Relaxed structures: WMoS2Se2

In WMoS2Se2, every Mo atom was replaced by Hf or Re. Each began in the structure of WMoS2Se2, and the atoms and the lattice relaxed within its symmetry.

WHfS2Se2 (Pm), relaxed in r2SCAN+D3(BJ) (VASP):
{"group": "Pm", "cell": {"a": 5.946, "b": 3.37, "c": 12.718, "beta": 91.8}, "sites": [["Hf", "1a", 0.3262, 0, 0.7496], ["Hf", "1a", 0.6556, 0, 0.2502], ["S", "1a", 0.3025, 0, 0.1312], ["S", "1a", 0.3181, 0, 0.3704], ["S", "1a", 0.6931, 0, 0.8638], ["S", "1b", 0.1592, 0.5, 0.6272], ["Se", "1a", 0.6793, 0, 0.6187], ["Se", "1b", 0.1736, 0.5, 0.8888], ["Se", "1b", 0.8284, 0.5, 0.1169], ["Se", "1b", 0.8465, 0.5, 0.3832], ["W", "1b", 0.1656, 0.5, 0.2505], ["W", "1b", 0.8521, 0.5, 0.7494]]}

WHfS2Se2 (Pm), relaxed in PBE+D3(BJ) (VASP):
{"group": "Pm", "cell": {"a": 5.908, "b": 3.349, "c": 12.447, "beta": 92.07}, "sites": [["Hf", "1a", 0.3285, 0, 0.7493], ["Hf", "1a", 0.6571, 0, 0.25], ["S", "1a", 0.3027, 0, 0.1278], ["S", "1a", 0.321, 0, 0.374], ["S", "1a", 0.6936, 0, 0.868], ["S", "1b", 0.1562, 0.5, 0.6236], ["Se", "1a", 0.6771, 0, 0.6142], ["Se", "1b", 0.1735, 0.5, 0.8931], ["Se", "1b", 0.8278, 0.5, 0.1117], ["Se", "1b", 0.8484, 0.5, 0.3881], ["W", "1b", 0.1655, 0.5, 0.2506], ["W", "1b", 0.8485, 0.5, 0.7497]]}

WReS2Se2 (Pm), relaxed in r2SCAN+D3(BJ) (VASP):
{"group": "Pm", "cell": {"a": 5.632, "b": 3.207, "c": 12.705, "beta": 90.13}, "sites": [["Re", "1a", 0.3492, 0, 0.7507], ["Re", "1a", 0.6403, 0, 0.2492], ["S", "1a", 0.3347, 0, 0.3762], ["S", "1a", 0.3351, 0, 0.1217], ["S", "1a", 0.6637, 0, 0.8742], ["S", "1b", 0.1618, 0.5, 0.6375], ["Se", "1a", 0.6628, 0, 0.6122], ["Se", "1b", 0.1624, 0.5, 0.881], ["Se", "1b", 0.8387, 0.5, 0.1229], ["Se", "1b", 0.8412, 0.5, 0.3747], ["W", "1b", 0.1985, 0.5, 0.2487], ["W", "1b", 0.8116, 0.5, 0.7509]]}

WReS2Se2 (Pm), relaxed in PBE+D3(BJ) (VASP):
{"group": "Pm", "cell": {"a": 5.575, "b": 3.175, "c": 12.483, "beta": 90.23}, "sites": [["Re", "1a", 0.3488, 0, 0.7506], ["Re", "1a", 0.6419, 0, 0.2492], ["S", "1a", 0.335, 0, 0.1176], ["S", "1a", 0.335, 0, 0.3802], ["S", "1a", 0.664, 0, 0.8788], ["S", "1b", 0.1613, 0.5, 0.6332], ["Se", "1a", 0.6624, 0, 0.6072], ["Se", "1b", 0.1625, 0.5, 0.8864], ["Se", "1b", 0.8381, 0.5, 0.1175], ["Se", "1b", 0.842, 0.5, 0.3797], ["W", "1b", 0.1966, 0.5, 0.2485], ["W", "1b", 0.8124, 0.5, 0.7511]]}

WHfS2Se2 (Pm), held on the lattice of WMoS2Se2, relaxed in r2SCAN+D3(BJ) (VASP):
{"group": "Pm", "cell": {"a": 5.595, "b": 3.233, "c": 12.786, "beta": 90.85}, "sites": [["Hf", "1a", 0.3239, 0, 0.7491], ["Hf", "1a", 0.6723, 0, 0.2501], ["S", "1a", 0.3126, 0, 0.1303], ["S", "1a", 0.3203, 0, 0.37], ["S", "1a", 0.6866, 0, 0.8675], ["S", "1b", 0.1647, 0.5, 0.623], ["Se", "1a", 0.6789, 0, 0.6169], ["Se", "1b", 0.1725, 0.5, 0.8935], ["Se", "1b", 0.8264, 0.5, 0.1087], ["Se", "1b", 0.8376, 0.5, 0.3908], ["W", "1b", 0.1546, 0.5, 0.2498], ["W", "1b", 0.8498, 0.5, 0.7503]]}

WHfS2Se2 (Pm), held on the lattice of WMoS2Se2, relaxed in PBE+D3(BJ) (VASP):
{"group": "Pm", "cell": {"a": 5.56, "b": 3.214, "c": 12.516, "beta": 90.88}, "sites": [["Hf", "1a", 0.326, 0, 0.7481], ["Hf", "1a", 0.6701, 0, 0.2503], ["S", "1a", 0.3133, 0, 0.1263], ["S", "1a", 0.3213, 0, 0.3745], ["S", "1a", 0.6859, 0, 0.8717], ["S", "1b", 0.163, 0.5, 0.6184], ["Se", "1a", 0.6776, 0, 0.6119], ["Se", "1b", 0.1719, 0.5, 0.8986], ["Se", "1b", 0.8269, 0.5, 0.1035], ["Se", "1b", 0.8395, 0.5, 0.3961], ["W", "1b", 0.1571, 0.5, 0.2499], ["W", "1b", 0.8473, 0.5, 0.7505]]}
